Relaxed structures: InGa5P6

One point defect at a time was put into InGa5P6: P vacancy (site 1 of 4); In-on-Ga antisite (site 2 of 3); P-on-Ga antisite (site 3 of 3). The perfect cell has 24 atoms. Its lattice was held, and the atoms relaxed.

InGa5P6 (Pmm2), relaxed in r2SCAN+D3(BJ):
{"group": "Pmm2", "cell": {"a": 3.886, "b": 11.689, "c": 5.499}, "sites": [["Ga", "1c", 0.5, 0, 0.502], ["Ga", "2g", 0, 0.1618, 0.0012], ["Ga", "2h", 0.5, 0.3262, 0.4992], ["In", "1b", 0, 0.5, 0.0001], ["P", "1a", 0, 0, 0.2551], ["P", "1d", 0.5, 0.5, 0.7152], ["P", "2g", 0, 0.3217, 0.2578], ["P", "2h", 0.5, 0.1639, 0.7556]]}

A neutral P vacancy (site 1 of 4) in InGa5P6 (Pmm2), 24-atom cell, spin-polarized, relaxed in r2SCAN:
23
Lattice="-3.9035 0 -5.5242 3.9035 0 -5.5242 0 -11.741 0" pbc="T T T"
Ga 0.012 -9.857 -11.019
P -0.014 -3.722 -9.661
P 0.005 -7.96 -9.618
P 0.024 -0.03 -9.617
Ga 1.952 -7.938 -8.257
Ga 1.952 -0.3 -8.133
P -1.952 -5.855 -7.105
P 1.952 -5.792 -7.114
P 1.952 -9.934 -6.854
P -1.952 -9.822 -6.875
P -1.952 -1.915 -6.91
Ga 0 -1.86 -5.574
Ga -0.012 -9.857 -5.494
In 0 -5.86 -5.526
P -0.005 -7.96 -4.094
P 0.014 -3.722 -4.137
P -0.024 -0.03 -4.093
Ga 1.952 -11.736 -2.779
Ga 1.952 -7.908 -2.763
Ga 1.952 -3.82 -2.792
Ga -1.952 -3.628 -2.763
Ga 0 -1.86 -0.05
In 0 -5.86 -0.002

A neutral P vacancy (site 1 of 4) in InGa5P6 (Pmm2), 24-atom cell, spin-polarized, relaxed in r2SCAN+D3(BJ):
23
Lattice="-3.8856 0 -5.4994 3.8856 0 -5.4994 0 -11.6891 0" pbc="T T T"
Ga 0.014 -9.817 -10.967
In 0 -5.832 -10.997
P 0.005 -7.926 -9.573
P -0.014 -3.7 -9.62
P 0.026 -0.036 -9.572
Ga -1.943 -7.874 -8.247
Ga 1.943 -7.902 -8.216
Ga 1.943 -3.588 -8.245
Ga 1.943 -0.324 -8.086
P -1.943 -5.829 -7.074
P 1.943 -5.753 -7.086
P -1.943 -1.906 -6.878
P 1.943 -9.9 -6.823
P -1.943 -9.78 -6.843
Ga 0.017 -1.85 -5.565
Ga -0.014 -9.817 -5.467
In 0 -5.832 -5.498
P -0.005 -7.926 -4.074
P 0.014 -3.7 -4.12
P -0.026 -0.036 -4.073
Ga 1.943 -11.686 -2.768
Ga 1.943 -3.801 -2.781
Ga -0.017 -1.85 -0.065

A neutral In-on-Ga antisite (site 2 of 3) in InGa5P6 (Pmm2), 24-atom cell, relaxed in r2SCAN:
24
Lattice="-3.9035 0 -5.5242 3.9035 0 -5.5242 0 -11.741 0" pbc="T T T"
Ga 0.002 -9.841 -11.036
Ga 0.001 -1.858 -11.044
P -0.094 -3.778 -9.718
P 0.008 -11.725 -9.623
P 0.007 -7.982 -9.609
Ga -1.952 -11.732 -8.273
Ga 1.952 -11.693 -8.271
In 1.952 -3.835 -8.285
P -1.952 -5.863 -7.106
P 1.952 -6.01 -7.047
P -1.952 -9.812 -6.868
P 1.952 -9.821 -6.85
P -1.952 -1.917 -6.88
P 1.952 -1.793 -6.827
Ga -0.002 -9.841 -5.512
In -3.895 -5.913 -5.526
In -0.009 -5.913 -5.526
Ga -0.001 -1.858 -5.52
P 0.094 -3.778 -4.194
P -0.008 -11.725 -4.099
P -0.007 -7.982 -4.084
Ga -1.952 -7.971 -2.762
Ga 1.952 -7.91 -2.764
Ga 1.952 -3.823 -2.779

A neutral In-on-Ga antisite (site 2 of 3) in InGa5P6 (Pmm2), 24-atom cell, relaxed in PBEsol:
24
Lattice="-3.8936 0 -5.5056 3.8936 0 -5.5056 0 -11.7093 0" pbc="T T T"
Ga 0.002 -9.815 -11.001
P -0.093 -3.77 -9.685
P 0.008 -11.694 -9.59
P 0.006 -7.958 -9.577
Ga -1.947 -11.7 -8.246
Ga 1.947 -11.661 -8.246
P -1.947 -5.848 -7.079
P 1.947 -5.991 -7.022
P -1.947 -1.912 -6.857
P -1.947 -9.786 -6.845
P 1.947 -9.794 -6.827
P 1.947 -1.789 -6.805
Ga -0.002 -9.815 -5.495
In -3.885 -5.897 -5.506
In -0.009 -5.897 -5.506
Ga -3.891 -1.853 -5.502
Ga -0.003 -1.853 -5.502
P 0.093 -3.77 -4.179
P -0.008 -11.694 -4.084
P -0.006 -7.958 -4.071
Ga -1.947 -7.949 -2.754
Ga 1.947 -7.888 -2.754
In -1.947 -3.825 -2.752
Ga 1.947 -3.813 -2.767

A neutral In-on-Ga antisite (site 2 of 3) in InGa5P6 (Pmm2), 24-atom cell, relaxed in r2SCAN+D3(BJ):
24
Lattice="-3.8856 0 -5.4994 3.8856 0 -5.4994 0 -11.6891 0" pbc="T T T"
Ga 0.002 -9.799 -10.988
P -0.094 -3.76 -9.675
P 0.008 -11.673 -9.579
P 0.007 -7.948 -9.565
Ga -1.943 -11.679 -8.237
Ga 1.943 -11.641 -8.236
In 1.943 -3.817 -8.246
P -1.943 -5.837 -7.076
P 1.943 -5.985 -7.016
P -1.943 -9.769 -6.837
P 1.943 -9.778 -6.819
P -1.943 -1.908 -6.849
P 1.943 -1.783 -6.796
Ga -0.002 -9.799 -5.488
In -3.876 -5.887 -5.499
In -0.01 -5.887 -5.499
Ga -3.883 -1.848 -5.496
Ga -0.002 -1.848 -5.496
P 0.094 -3.76 -4.176
P -0.008 -11.673 -4.08
P -0.007 -7.948 -4.066
Ga -1.943 -7.937 -2.75
Ga 1.943 -7.876 -2.751
Ga 1.943 -3.805 -2.765

A neutral P-on-Ga antisite (site 3 of 3) in InGa5P6 (Pmm2), 24-atom cell, spin-polarized, relaxed in r2SCAN:
{"group": "Amm2", "cell": {"a": 11.741, "b": 7.807, "c": 11.048}, "sites": [["Ga", "2a", 0, 0, 0.4962], ["Ga", "4c", 0.3265, 0, 0.4998], ["Ga", "4c", 0.3267, 0, 0.0023], ["Ga", "8f", 0.1623, 0.2496, 0.7489], ["In", "4e", 0.5, 0.2484, 0.7507], ["P", "2a", 0, 0, 0.999], ["P", "2b", 0.5, 0, 0.3915], ["P", "2b", 0.5, 0, 0.8941], ["P", "4c", 0.1641, 0, 0.3708], ["P", "4c", 0.1664, 0, 0.8723], ["P", "4d", 0, 0.242, 0.6234], ["P", "8f", 0.322, 0.2489, 0.6213]]}

A neutral P-on-Ga antisite (site 3 of 3) in InGa5P6 (Pmm2), 24-atom cell, spin-polarized, relaxed in PBEsol:
{"group": "Amm2", "cell": {"a": 11.709, "b": 7.787, "c": 11.011}, "sites": [["Ga", "2a", 0, 0, 0.495], ["Ga", "4c", 0.3259, 0, 0.003], ["Ga", "4c", 0.3264, 0, 0.4996], ["Ga", "8f", 0.1615, 0.2498, 0.7489], ["In", "4e", 0.5, 0.2475, 0.751], ["P", "2a", 0, 0, 0.9989], ["P", "2b", 0.5, 0, 0.3912], ["P", "2b", 0.5, 0, 0.8953], ["P", "4c", 0.1641, 0, 0.3703], ["P", "4c", 0.1643, 0, 0.8742], ["P", "4d", 0, 0.2454, 0.6198], ["P", "8f", 0.3218, 0.2481, 0.622]]}

A neutral P-on-Ga antisite (site 3 of 3) in InGa5P6 (Pmm2), 24-atom cell, spin-polarized, relaxed in r2SCAN+D3(BJ):
{"group": "Amm2", "cell": {"a": 11.689, "b": 7.771, "c": 10.999}, "sites": [["Ga", "2a", 0, 0, 0.4958], ["Ga", "4c", 0.3264, 0, 0.4996], ["Ga", "4c", 0.3264, 0, 0.0025], ["Ga", "8f", 0.162, 0.2495, 0.749], ["In", "4e", 0.5, 0.2481, 0.7506], ["P", "2a", 0, 0, 0.9991], ["P", "2b", 0.5, 0, 0.3915], ["P", "2b", 0.5, 0, 0.8946], ["P", "4c", 0.1641, 0, 0.3706], ["P", "4c", 0.1659, 0, 0.8728], ["P", "4d", 0, 0.2424, 0.6226], ["P", "8f", 0.3218, 0.2487, 0.6214]]}
